Crystal record: Sc3FeO6 (Cmc21)

Sc3FeO6 was modelled from La3FeO6 (Cmc21) by replacing La by Sc.

We optimised the atoms and lattice with plane-wave r2SCAN in VASP, keeping the symmetry. We then ran G0W0@r2SCAN (VASP) on the result. For comparison we relaxed it with PBEsol (VASP).

Computing times, on virtual CPUs of a shared Intel Xeon server
Method | k-points | One run
r2SCAN (VASP) | 3×3×4 | not given
PBEsol (VASP) | 3×3×4 | not given
LAK (VASP) | 3×3×4 | not given
HSE06 (VASP) | 2×2×2 | not given
G0W0@r2SCAN (VASP) | 2×2×2 | not given
PBEsol+DMFT (w2dynamics) | 8×6×6 | 17 min on 8 CPUs
One run is the wall time to compute the 20-atom cell from scratch, at fixed geometry with those k-points, plus any analysis of its bands, orbitals and charges, which differs between methods. DMFT's k-points and times are for primitive cells, which can have fewer atoms, and one run covers its bands and all the iterations of its loop.

The G0W0@r2SCAN gap is rough, as its basis and k-mesh aren't fully converged. Optical values are for the mean permittivity over polarisations, from direct transitions, broadened by 0.1 eV or more, and lack excitons, local fields and phonons. They have a k-mesh of their own (4×4×6), which can leave them a few per cent off. For G0W0@r2SCAN they come from the transitions of r2SCAN, all moved by the difference between the direct gaps, which can jump by a few tenths of an eV where that gap changes its k-point or its bands. The onset of absorption is not the band gap. In tests on known crystals, it was typically 23% too low in PBEsol and 8% too low in r2SCAN. Where d or f shells are partly filled, semilocal DFT can put their empty levels several eV too low, or make an insulator a metal, and the spectrum is then far off. In tests on transparent crystals, the index at 589 nm was typically 11% too high in PBEsol and 6% too high in r2SCAN. Bulk Sc3FeO6 was computed with parallel spins. At its relaxed geometry under PBEsol, one antiparallel start ends about 20 meV per magnetic atom lower, so the moment, gap and stability given are not the ground state's.

The crystal is orthorhombic, Cmc21 (No. 36), with a = 8.302 Å, b = 10.416 Å, c = 5.158 Å. Its sites are O 4a (0, 0.7173, 0.295), 4a (0, 0.4647, 0.253), 8b (0.164, 0.2304, 0.242), 8b (0.162, 0.0226, 0.739); Fe 4a (0, 0.3071, 0.437); Sc 4a (0, 0.0999, 0.015), 8b (0.308, 0.1038, 0.460). Sc has 7 O at 2.06 to 2.41 Å; Fe has 4 O at 1.87 to 1.90 Å.

Property | r2SCAN | G0W0@r2SCAN | PBEsol
Band gap (eV) | 2.20 | 4.01 | 1.23
Formation energy (eV/atom) | −3.268 | n/a | −3.002
Spin moment per atom (μB) | 0.50 | n/a | 0.50
Volume per atom (Å³) | 11.15 | n/a | 10.93
Onset of strong absorption (10 per μm), in eV | 3.42 | 4.98 | 2.79
Reflectance at 589 nm (%) | 16.1 | 12.4 | 21.2

In r2SCAN the valence edge is mainly O p and Fe d; the conduction edge is mainly Fe d. Dynamical mean-field theory (PBEsol+DMFT in w2dynamics; U = 7.2 eV and J = 0.82 eV on Fe d; a static U of 8 eV on O p) describes the paramagnet at 600 K. Such results depend on U and J, and a gap is typically 0.6 eV off. The paramagnet is an insulator, whose states are 44% Fe d just below the gap and 24% just above. It has a gap of about 3.5 eV and unscreened d moments of up to 4.6 μB.

At 0 K, the machine-learned potential PET-OMat-S finds no imaginary vibration in a supercell of 40 atoms.